Relaxed structures: Sn3Ge4

In Sn3Ge4, every Sn atom was replaced by Si or Pb. Each began in the structure of Sn3Ge4, and the atoms and the lattice relaxed within its symmetry.

Sn3Ge4 (R-3m), relaxed in PBEsol:
{"group": "R-3m", "cell": {"a": 4.284, "c": 73.468}, "sites": [["Ge", "6c", 0, 0, 0.2317], ["Ge", "6c", 0, 0, 0.3382], ["Ge", "6c", 0, 0, 0.3718], ["Ge", "6c", 0, 0, 0.4833], ["Sn", "6c", 0, 0, 0.0507], ["Sn", "6c", 0, 0, 0.0893], ["Sn", "6c", 0, 0, 0.1957]]}

Si3Ge4 (R-3m), relaxed in r2SCAN:
{"group": "R-3m", "cell": {"a": 3.936, "c": 67.409}, "sites": [["Ge", "6c", 0, 0, 0.2323], ["Ge", "6c", 0, 0, 0.3396], ["Ge", "6c", 0, 0, 0.376], ["Ge", "6c", 0, 0, 0.4817], ["Si", "6c", 0, 0, 0.0544], ["Si", "6c", 0, 0, 0.0893], ["Si", "6c", 0, 0, 0.1966]]}

Si3Ge4 (R-3m), relaxed in PBEsol:
{"group": "R-3m", "cell": {"a": 3.934, "c": 67.335}, "sites": [["Ge", "6c", 0, 0, 0.2323], ["Ge", "6c", 0, 0, 0.3396], ["Ge", "6c", 0, 0, 0.3761], ["Ge", "6c", 0, 0, 0.4817], ["Si", "6c", 0, 0, 0.0544], ["Si", "6c", 0, 0, 0.0893], ["Si", "6c", 0, 0, 0.1966]]}

Pb3Ge4 (R-3m), relaxed in PBEsol:
{"group": "R-3m", "cell": {"a": 4.403, "c": 75.975}, "sites": [["Ge", "6c", 0, 0, 0.2316], ["Ge", "6c", 0, 0, 0.338], ["Ge", "6c", 0, 0, 0.3704], ["Ge", "6c", 0, 0, 0.484], ["Pb", "6c", 0, 0, 0.0498], ["Pb", "6c", 0, 0, 0.0892], ["Pb", "6c", 0, 0, 0.1957]]}

Pb3Ge4 (R-3m), held on the lattice of Sn3Ge4, relaxed in r2SCAN:
{"group": "R-3m", "cell": {"a": 4.293, "c": 73.605}, "sites": [["Ge", "6c", 0, 0, 0.2317], ["Ge", "6c", 0, 0, 0.3378], ["Ge", "6c", 0, 0, 0.3705], ["Ge", "6c", 0, 0, 0.4838], ["Pb", "6c", 0, 0, 0.0497], ["Pb", "6c", 0, 0, 0.089], ["Pb", "6c", 0, 0, 0.1957]]}

Pb3Ge4 (R-3m), held on the lattice of Sn3Ge4, relaxed in PBEsol:
{"group": "R-3m", "cell": {"a": 4.284, "c": 73.468}, "sites": [["Ge", "6c", 0, 0, 0.2317], ["Ge", "6c", 0, 0, 0.3377], ["Ge", "6c", 0, 0, 0.3705], ["Ge", "6c", 0, 0, 0.4838], ["Pb", "6c", 0, 0, 0.0497], ["Pb", "6c", 0, 0, 0.0889], ["Pb", "6c", 0, 0, 0.1958]]}
